Relaxed structures: Rb2AgNiF6

Films of Rb2AgNiF6 with (110) faces were cut to different thicknesses. Each has the bulk's composition, and bare surfaces. The in-plane lattice was held at the bulk's, and all atoms relaxed.

The (110) surface of Rb2AgNiF6 (Fm-3m), 5.9 Å film, spin-polarized, relaxed in r2SCAN:
20
Lattice="8.4155 0 0 0 5.9507 0 0 0 18.6758" pbc="T T F"
F 0 1.667 6.677
F 0 4.284 6.677
Rb 1.937 0 7.824
Rb 6.479 0 7.824
Ag 4.208 2.975 7.763
Ni 0 2.975 7.898
F 2.073 2.975 7.934
F 6.343 2.975 7.934
F 0 1.7 9.229
F 0 4.251 9.229
F 4.208 1.275 9.447
F 4.208 4.676 9.447
F 2.135 0 10.742
F 6.28 0 10.742
Ni 4.208 0 10.778
Ag 0 0 10.913
Rb 2.271 2.975 10.851
Rb 6.144 2.975 10.851
F 4.208 1.309 11.999
F 4.208 4.642 11.999

The (110) surface of Rb2AgNiF6 (Fm-3m), 5.9 Å film, spin-polarized, relaxed in PBEsol:
20
Lattice="8.3927 0 0 0 5.9345 0 0 0 18.6758" pbc="T T F"
F 0 1.657 6.672
F 0 4.278 6.672
Rb 1.917 0 7.82
Rb 6.476 0 7.82
Ag 4.196 2.967 7.782
Ni 0 2.967 7.894
F 2.091 2.967 7.924
F 6.302 2.967 7.924
F 0 1.692 9.225
F 0 4.243 9.225
F 4.196 1.276 9.451
F 4.196 4.659 9.451
F 2.106 0 10.752
Ni 4.196 0 10.782
F 6.287 0 10.752
Ag 0 0 10.894
Rb 2.28 2.967 10.856
Rb 6.113 2.967 10.856
F 4.196 1.311 12.004
F 4.196 4.624 12.004

The (110) surface of Rb2AgNiF6 (Fm-3m), 8.9 Å film, spin-polarized, relaxed in r2SCAN:
30
Lattice="8.4155 0 0 0 5.9507 0 0 0 21.6431" pbc="T T F"
F 0 1.658 6.617
F 0 4.293 6.617
Rb 1.947 0 7.791
Rb 6.469 0 7.791
Ni 0 2.975 7.834
Ag 4.208 2.975 7.822
F 2.065 2.975 7.883
F 6.35 2.975 7.883
F 0 1.678 9.163
F 0 4.273 9.163
F 4.208 1.302 9.475
F 4.208 4.649 9.475
Ag 0 0 10.822
F 2.214 0 10.822
Ni 4.208 0 10.822
F 6.202 0 10.822
Rb 2.129 2.975 10.822
Rb 6.287 2.975 10.822
F 4.208 1.302 12.169
F 4.208 4.649 12.169
F 0 1.678 12.48
F 0 4.273 12.48
Ni 0 2.975 13.809
F 2.065 2.975 13.76
Ag 4.208 2.975 13.821
F 6.35 2.975 13.76
Rb 1.947 0 13.852
Rb 6.469 0 13.852
F 0 1.658 15.026
F 0 4.293 15.026

The (110) surface of Rb2AgNiF6 (Fm-3m), 8.9 Å film, spin-polarized, relaxed in PBEsol:
30
Lattice="8.3927 0 0 0 5.9345 0 0 0 21.6431" pbc="T T F"
F 0 1.649 6.621
F 0 4.285 6.621
Rb 1.922 0 7.779
Rb 6.47 0 7.779
Ni 0 2.967 7.84
Ag 4.196 2.967 7.84
F 2.081 2.967 7.886
F 6.311 2.967 7.886
F 0 1.666 9.168
F 0 4.268 9.168
F 4.196 1.292 9.491
F 4.196 4.642 9.491
Ag 0 0 10.822
F 2.195 0 10.822
Ni 4.196 0 10.822
F 6.198 0 10.822
Rb 2.116 2.967 10.822
Rb 6.277 2.967 10.822
F 4.196 1.292 12.152
F 4.196 4.642 12.152
F 0 1.666 12.475
F 0 4.268 12.475
Ni 0 2.967 13.803
F 2.081 2.967 13.757
Ag 4.196 2.967 13.803
F 6.311 2.967 13.757
Rb 1.922 0 13.864
Rb 6.47 0 13.864
F 0 1.649 15.023
F 0 4.285 15.023

The (110) surface of Rb2AgNiF6 (Fm-3m), 11.9 Å film, spin-polarized, relaxed in r2SCAN:
40
Lattice="8.4155 0 0 0 5.9507 0 0 0 24.6104" pbc="T T F"
F 0 1.66 6.625
F 0 4.29 6.625
Rb 1.953 0 7.786
Rb 6.462 0 7.786
Ni 0 2.975 7.843
Ag 4.208 2.975 7.794
F 2.055 2.975 7.883
F 6.36 2.975 7.883
F 0 1.673 9.174
F 0 4.278 9.174
F 4.208 1.31 9.426
F 4.208 4.64 9.426
Ag 0 0 10.84
F 2.22 0 10.786
Ni 4.208 0 10.782
F 6.195 0 10.786
Rb 2.121 2.975 10.816
Rb 6.294 2.975 10.816
F 4.208 1.336 12.131
F 4.208 4.614 12.131
F 0 1.639 12.479
F 0 4.312 12.479
Rb 2.087 0 13.794
Rb 6.329 0 13.794
Ni 0 2.975 13.828
F 1.987 2.975 13.824
Ag 4.208 2.975 13.771
F 6.428 2.975 13.824
F 0 1.665 15.185
F 0 4.286 15.185
F 4.208 1.302 15.436
F 4.208 4.648 15.436
F 2.152 0 16.727
F 6.263 0 16.727
Ag 0 0 16.816
Ni 4.208 0 16.767
Rb 2.254 2.975 16.824
Rb 6.161 2.975 16.824
F 4.208 1.315 17.985
F 4.208 4.636 17.985

The (110) surface of Rb2AgNiF6 (Fm-3m), 11.9 Å film, spin-polarized, relaxed in PBEsol:
40
Lattice="8.3927 0 0 0 5.9345 0 0 0 24.6104" pbc="T T F"
F 0 1.652 6.635
F 0 4.283 6.635
Rb 1.927 0 7.785
Rb 6.466 0 7.785
Ag 4.196 2.967 7.821
Ni 0 2.967 7.856
F 2.071 2.967 7.891
F 6.321 2.967 7.891
F 0 1.662 9.186
F 0 4.272 9.186
F 4.196 1.3 9.448
F 4.196 4.634 9.448
F 2.217 0 10.797
Ni 4.196 0 10.789
F 6.176 0 10.797
Rb 2.11 2.967 10.815
Rb 6.282 2.967 10.815
Ag 0 0 10.85
F 4.196 1.327 12.124
F 4.196 4.607 12.124
F 0 1.64 12.487
F 0 4.295 12.487
Rb 2.086 0 13.795
Rb 6.307 0 13.795
Ni 0 2.967 13.821
F 1.979 2.967 13.813
Ag 4.196 2.967 13.76
F 6.413 2.967 13.813
F 0 1.667 15.162
F 0 4.267 15.162
F 4.196 1.305 15.425
F 4.196 4.629 15.425
F 2.125 0 16.719
F 6.268 0 16.719
Ag 0 0 16.789
Ni 4.196 0 16.754
Rb 2.27 2.967 16.826
Rb 6.123 2.967 16.826
F 4.196 1.315 17.975
F 4.196 4.619 17.975
